K2TaSCl5 (I4mm)

This crystal was built from Rb2TaSCl5 (I4mm) by replacing Rb by K.

r2SCAN: meta-GGA DFT (our DFT code), gave the structure
HSE06: hybrid DFT (VASP), at the r2SCAN geometry
PBEsol: plane-wave DFT (our DFT code), relaxed for itself
PBEsol+SOC: plane-wave DFT (GPAW), at the r2SCAN geometry

Computing times, on virtual CPUs of a shared AMD EPYC server
Method | k-points | One run
r2SCAN (our DFT code) | 5×5×5 | 51 s on 1 CPU
PBEsol (our DFT code) | 5×5×5 | 38 s on 1 CPU
PBEsol+SOC (GPAW) | 5×5×5 | not given
TPSS (Quantum ESPRESSO) | 5×5×5 | not given
HSE06 (VASP) | 3×3×3 | not given
DD-RSH-CAM (our DFT code) | 3×3×3 | 60 s on 1 CPU
HSE06+BSE (VASP) | 5×5×5 | not given
One run is the wall time to compute the 9-atom cell from scratch, at fixed geometry with those k-points, plus any analysis of its bands, orbitals and charges, which differs between methods. One run of DD-RSH-CAM (our DFT code) leaves out the run for its permittivity. The time of a method with +BSE in its name includes its semilocal bands and screening, but not the run whose gap it borrows.

A machine-learned potential finds that this structure, once disturbed, distorts and gains at least 8 meV per atom. The formation energy's elemental references include the S8 molecule.

data_K2TaSCl5
_symmetry_space_group_name_H-M 'I4mm'
_symmetry_Int_Tables_number 107
_cell_length_a 6.892
_cell_length_b 6.892
_cell_length_c 10.333
_cell_angle_alpha 90
_cell_angle_beta 90
_cell_angle_gamma 90
loop_
_atom_site_label
_atom_site_fract_x
_atom_site_fract_y
_atom_site_fract_z
S1 0 0 0.0159
Cl1 0 0 0.4822
Cl2 0.244 0.244 0.2555
K1 0 0.5 0.4983
Ta1 0 0 0.2293

Ta has 5 Cl at 2.39 to 2.61 and 1 S at 2.20 Å.

Property | r2SCAN | HSE06 | PBEsol | PBEsol+SOC
Band gap (eV) | 2.52 | 3.31 | 2.09 | 2.05
Formation energy (eV/atom) | −1.840 | n/a | −1.622 | n/a
Volume per atom (Å³) | 27.26 | n/a | 26.48 | n/a
Mean electronic permittivity | 3.17 | n/a | 3.50 | n/a
Highest TO phonon at Γ (cm⁻¹) | 476 | n/a | 465 | n/a

In r2SCAN the gap is direct; the valence edge is mainly S p and Cl p; the conduction edge is mainly Ta d and Cl p. The hybrid DD-RSH-CAM in our DFT code disagrees on the band gap, giving 4.83 eV. Excitons were added by the Bethe-Salpeter equation (HSE06+BSE, in VASP), on r2SCAN bands moved rigidly to the gap of HSE06. In tests, such excitons' binding energies lay 10 to 90% above those of published calculations. The ions are held still. In a polar crystal their screening weakens the real binding, at times severalfold if it is well under 1 eV. HSE06's gap is often 1 to 3 eV too narrow in a wide-gap crystal, and about 1 eV in a thin film, which puts the excitons too low by as much, and an index up to 15% too high. In HSE06+BSE, the lowest direct exciton's binding energy is 1.73 eV and the lowest bright exciton's energy is 2.39 eV. The binding energy counts from the smallest direct gap, and that exciton is dark or weak.

At 0 K, r2SCAN finds it unstable, with imaginary vibration at the zone centre (down to 45i cm⁻¹).